Relaxed structures: Mg2STe

The crystal structure of Mg2STe was changed from R3m to I-42d or P3m1. The composition was held, and the atoms and the lattice relaxed within each structure's symmetry.

Mg2STe (R3m), relaxed in SCAN+rVV10 (VASP):
{"group": "R3m", "cell": {"a": 4.25, "c": 21.044}, "sites": [["Mg", "3a", 0, 0, 0.5193], ["Mg", "3a", 0, 0, 0.9996], ["S", "3a", 0, 0, 0.8839], ["Te", "3a", 0, 0, 0.3874]]}

Mg2STe (P3m1), relaxed in SCAN+rVV10 (VASP):
{"group": "P3m1", "cell": {"a": 4.268, "c": 6.96}, "sites": [["Mg", "1a", 0, 0, 0.9991], ["Mg", "1b", "1/3", "2/3", 0.4363], ["S", "1b", "1/3", "2/3", 0.0867], ["Te", "1a", 0, 0, 0.5979]]}
